Relaxed structures: Pb2Sc2Se5

In Pb2Sc2Se5, one Se atom in 20 (next to 3 Sc) was replaced by P, Cl or I. All runs used one cell of 36 atoms, in which the atoms and the lattice relaxed.

P substituting for Se (next to 3 Sc) in Pb2Sc2Se5 (P-3m1), 1 in 20, spin-polarized, relaxed in rev-vdW-DF2 (VASP):
{"group": "P3m1", "cell": {"a": 8.112, "c": 16.616}, "sites": [["P", "1a", 0, 0, 0.6026], ["Pb", "1a", 0, 0, 0.8849], ["Pb", "1b", "1/3", "2/3", 0.1151], ["Pb", "3d", 0.3331, 0.1666, 0.1142], ["Pb", "3d", 0.5008, 0.0016, 0.8834], ["Sc", "1c", "2/3", "1/3", 0.3356], ["Sc", "1c", "2/3", "1/3", 0.665], ["Sc", "3d", 0.1665, 0.333, 0.3342], ["Sc", "3d", 0.1675, 0.3351, 0.6641], ["Se", "1a", 0, 0, 0.2331], ["Se", "1b", "1/3", "2/3", 0.4081], ["Se", "1b", "1/3", "2/3", 0.7687], ["Se", "1c", "2/3", "1/3", 0.0012], ["Se", "3d", 0.1674, 0.3348, 0.9997], ["Se", "3d", 0.3312, 0.1656, 0.7668], ["Se", "3d", 0.3319, 0.1659, 0.4094], ["Se", "3d", 0.5006, 0.0012, 0.233], ["Se", "3d", 0.5011, 0.0022, 0.5904]]}

Cl substituting for Se (next to 3 Sc) in Pb2Sc2Se5 (P-3m1), 1 in 20, spin-polarized, relaxed in rev-vdW-DF2 (VASP):
{"group": "P3m1", "cell": {"a": 8.004, "c": 17.043}, "sites": [["Cl", "1a", 0, 0, 0.5967], ["Pb", "1a", 0, 0, 0.8856], ["Pb", "1b", "1/3", "2/3", 0.1158], ["Pb", "3d", 0.3329, 0.1664, 0.1165], ["Pb", "3d", 0.5009, 0.0017, 0.8882], ["Sc", "1c", "2/3", "1/3", 0.3345], ["Sc", "1c", "2/3", "1/3", 0.6665], ["Sc", "3d", 0.1668, 0.3335, 0.3344], ["Sc", "3d", 0.1722, 0.3444, 0.667], ["Se", "1a", 0, 0, 0.2347], ["Se", "1b", "1/3", "2/3", 0.4088], ["Se", "1b", "1/3", "2/3", 0.7611], ["Se", "1c", "2/3", "1/3", 0.9986], ["Se", "3d", 0.0001, 0.5, 0.2341], ["Se", "3d", 0.001, 0.5005, 0.5892], ["Se", "3d", 0.1665, 0.333, 0.9989], ["Se", "3d", 0.3306, 0.1653, 0.7618], ["Se", "3d", 0.3333, 0.1666, 0.4092]]}

I substituting for Se (next to 3 Sc) in Pb2Sc2Se5 (P-3m1), 1 in 20, spin-polarized, relaxed in rev-vdW-DF2 (VASP):
{"group": "P3m1", "cell": {"a": 8.035, "c": 17.19}, "sites": [["I", "1a", 0, 0, 0.5767], ["Pb", "1a", 0, 0, 0.8856], ["Pb", "1b", "1/3", "2/3", 0.1132], ["Pb", "3d", 0.3311, 0.1656, 0.1163], ["Pb", "3d", 0.5025, 0.0051, 0.8908], ["Sc", "1c", "2/3", "1/3", 0.3303], ["Sc", "1c", "2/3", "1/3", 0.6691], ["Sc", "3d", 0.1675, 0.335, 0.3316], ["Sc", "3d", 0.1759, 0.3518, 0.673], ["Se", "1a", 0, 0, 0.2336], ["Se", "1b", "1/3", "2/3", 0.4062], ["Se", "1b", "1/3", "2/3", 0.7682], ["Se", "1c", "2/3", "1/3", 0.0016], ["Se", "3d", 0.0012, 0.5006, 0.2319], ["Se", "3d", 0.0018, 0.5009, 0.5939], ["Se", "3d", 0.1661, 0.3321, 0.999], ["Se", "3d", 0.3301, 0.165, 0.7642], ["Se", "3d", 0.3349, 0.1674, 0.4045]]}
